Sn5C4Si (Cm)

This crystal was built from Sn5Ge4Si (Cm; itself made from Ge by substitution) by replacing Ge by C.

The geometry is from r2SCAN (500 eV cutoff) under symmetry constraints. Values from the machine-learned potential SevenNet-0 follow a separate relaxation.

Computing times, on virtual CPUs of a shared Intel Xeon server
Method | k-points | One run
r2SCAN | 9×9×9 | 1.9 min on 16 CPUs
HSE06 | 9×9×9 | 35 min on 16 CPUs
SevenNet-0 | n/a | under 1 s on 1 CPU
One run is the wall time to compute the 10-atom cell from scratch, at fixed geometry with those k-points, plus any analysis of its bands, orbitals and charges, which differs between methods.

The formation energy's elemental references include diamond-cubic C. The density of states is a broadened average over interpolated bands, and can be 20% or more from the value at the Fermi level itself.

The crystal is monoclinic (Cm). Its primitive cell in POSCAR format:
Sn5C4Si
1.0
0 -3.6574 0
-5.9988 1.8287 -0.1389
-1.8143 1.8287 -8.2466
Si C Sn
1 4 5
Direct
0.0347 0.032 0.0375
0.1973 0.3571 0.0375
0.2002 0.529 0.8714
0.7886 0.1729 0.4043
0.0064 0.7859 0.227
0.3842 0.9056 0.8628
0.3647 0.1808 0.5487
0.6228 0.5369 0.7087
0.5975 0.8195 0.3755
0.8035 0.4304 0.1767

Method | Formation energy (eV/atom) | Volume per atom (Å³) | Bulk modulus (GPa) | Density of states at E_F (states/eV per atom)
r2SCAN | 0.700 | 18.00 | n/a | 0.12
SevenNet-0 | 0.678 | 18.70 | 46 | n/a

It has no band gap in r2SCAN. It has none in HSE06 either.

At 0 K, SevenNet-0 finds no imaginary vibration in a supercell of 80 atoms. In r2SCAN it is unstable against its elements.